Relaxed structures: GaAl3O6

In GaAl3O6, one Ga atom in 4 was replaced by Si, Cd or Pb. All runs used one cell of 40 atoms, in which the atoms and the lattice relaxed.

Si substituting for Ga in GaAl3O6 (R3), 1 in 4, relaxed in PBEsol (VASP):
{"group": "R3", "cell": {"a": 9.68, "c": 13.135}, "sites": [["Al", "3a", 0, 0, 0.1457], ["Al", "3a", 0, 0, 0.647], ["Al", "3a", 0, 0, 0.8518], ["Al", "9b", 0.0007, 0.502, 0.8539], ["Al", "9b", 0.0012, 0.4987, 0.6466], ["Al", "9b", 0.0031, 0.503, 0.1519], ["Ga", "9b", 0.0032, 0.5034, 0.3618], ["O", "9b", 0.0106, 0.3336, 0.5774], ["O", "9b", 0.0107, 0.835, 0.5807], ["O", "9b", 0.0248, 0.1842, 0.0842], ["O", "9b", 0.0255, 0.6834, 0.0859], ["O", "9b", 0.1483, 0.1465, 0.2524], ["O", "9b", 0.1569, 0.0146, 0.7498], ["O", "9b", 0.1622, 0.6744, 0.5802], ["O", "9b", 0.1681, 0.0079, 0.4105], ["Si", "3a", 0, 0, 0.3497]]}
